Relaxed structures: Ba4Li3AgAs4

In Ba4Li3AgAs4, a fraction x of the Ba atoms was replaced by Sr. Every composition used one cell of 12 atoms with 4 of these sites, and the atoms and the lattice relaxed.

Ba4Li3AgAs4 (Imm2), relaxed in PBEsol:
{"group": "Imm2", "cell": {"a": 4.579, "b": 17.445, "c": 7.923}, "sites": [["Ag", "2b", 0, 0.5, 0.6653], ["As", "2a", 0, 0, 0.3382], ["As", "2b", 0, 0.5, 0.3288], ["As", "4d", 0, 0.2476, 0.6666], ["Ba", "4d", 0, 0.1241, 0.0032], ["Ba", "4d", 0, 0.3737, 0.9961], ["Li", "2a", 0, 0, 0.6698], ["Li", "4d", 0, 0.2524, 0.3332]]}

Ba3SrLi3AgAs4 (Cm), relaxed in r2SCAN:
{"group": "Cm", "cell": {"a": 19.181, "b": 4.594, "c": 7.97, "beta": 114.48}, "sites": [["Ag", "2a", 0.3795, 0, 0.0426], ["As", "2a", 0.1215, 0, 0.7917], ["As", "2a", 0.1226, 0.5, 0.2858], ["As", "2a", 0.3771, 0.5, 0.2139], ["As", "2a", 0.3794, 0, 0.709], ["Ba", "2a", 0.0014, 0.5, 0.4984], ["Ba", "2a", 0.2482, 0, 0.2433], ["Ba", "2a", 0.2513, 0.5, 0.7556], ["Li", "2a", 0.1176, 0.5, 0.9527], ["Li", "2a", 0.1223, 0, 0.4533], ["Li", "2a", 0.3802, 0.5, 0.5514], ["Sr", "2a", 0.4988, 0.5, 0.0024]]}

Ba2Sr2Li3AgAs4 (Imm2), relaxed in r2SCAN:
{"group": "Imm2", "cell": {"a": 4.561, "b": 17.191, "c": 7.884}, "sites": [["Ag", "2b", 0, 0.5, 0.6697], ["As", "2a", 0, 0, 0.3471], ["As", "2b", 0, 0.5, 0.3215], ["As", "4d", 0, 0.2461, 0.6644], ["Ba", "4d", 0, 0.1248, 0.0014], ["Li", "2a", 0, 0, 0.6683], ["Li", "4d", 0, 0.2515, 0.3317], ["Sr", "4d", 0, 0.3742, 0.9992]]}

BaSr3Li3AgAs4 (Cm), relaxed in r2SCAN:
{"group": "Cm", "cell": {"a": 18.554, "b": 4.531, "c": 7.835, "beta": 114.92}, "sites": [["Ag", "2a", 0.1305, 0.5, 0.2974], ["As", "2a", 0.1275, 0, 0.4724], ["As", "2a", 0.1295, 0.5, 0.9532], ["As", "2a", 0.3691, 0, 0.0384], ["As", "2a", 0.374, 0.5, 0.5368], ["Ba", "2a", 0.0005, 0, 0.0028], ["Li", "2a", 0.1309, 0, 0.8001], ["Li", "2a", 0.3675, 0.5, 0.2014], ["Li", "2a", 0.3711, 0, 0.7023], ["Sr", "2a", 0.2498, 0, 0.2504], ["Sr", "2a", 0.251, 0.5, 0.7499], ["Sr", "2a", 0.4985, 0, 0.4948]]}

Sr4Li3AgAs4 (Imm2), relaxed in r2SCAN:
{"group": "Imm2", "cell": {"a": 4.498, "b": 16.486, "c": 7.784}, "sites": [["Ag", "2b", 0, 0.5, 0.3354], ["As", "2a", 0, 0, 0.6577], ["As", "2b", 0, 0.5, 0.6751], ["As", "4d", 0, 0.2485, 0.3334], ["Li", "2a", 0, 0, 0.3303], ["Li", "4d", 0, 0.2523, 0.6668], ["Sr", "4d", 0, 0.1244, 0.9973], ["Sr", "4d", 0, 0.3735, 0.0032]]}
